Relaxed structures: SiAl7

One point defect at a time was put into SiAl7: Al vacancy (site 1 of 3); Al-on-Si antisite. The perfect cell has 32 atoms. Its lattice was held, and the atoms relaxed.

SiAl7 (P4/mmm), relaxed in PBEsol:
{"group": "P4/mmm", "cell": {"a": 5.741, "c": 3.86}, "sites": [["Al", "1a", 0, 0, 0], ["Al", "2f", 0, 0.5, 0], ["Al", "4k", 0.2535, 0.2535, 0.5], ["Si", "1c", 0.5, 0.5, 0]]}

A neutral Al vacancy (site 1 of 3) in SiAl7 (P4/mmm), 32-atom cell, relaxed in PBEsol:
{"group": "I4/mmm", "cell": {"a": 8.119, "c": 15.44}, "sites": [["Al", "2b", 0, 0, 0.5], ["Al", "4e", 0, 0, 0.2494], ["Al", "8f", 0.25, 0.25, 0.25], ["Al", "8h", 0.2496, 0.2496, 0], ["Al", "16n", 0, 0.2463, 0.1214], ["Al", "16n", 0, 0.2539, 0.3744], ["Si", "4c", 0, 0.5, 0], ["Si", "4d", 0, 0.5, 0.25]]}

A neutral Al-on-Si antisite in SiAl7 (P4/mmm), 32-atom cell, relaxed in PBEsol:
{"group": "I4/mmm", "cell": {"a": 8.119, "c": 15.44}, "sites": [["Al", "2a", 0, 0, 0], ["Al", "4c", 0, 0.5, 0], ["Al", "4d", 0, 0.5, 0.25], ["Al", "8f", 0.25, 0.25, 0.25], ["Al", "8h", 0.2496, 0.2496, 0.5], ["Al", "16n", 0, 0.247, 0.375], ["Al", "16n", 0, 0.248, 0.1264], ["Si", "2b", 0, 0, 0.5], ["Si", "4e", 0, 0, 0.2523]]}
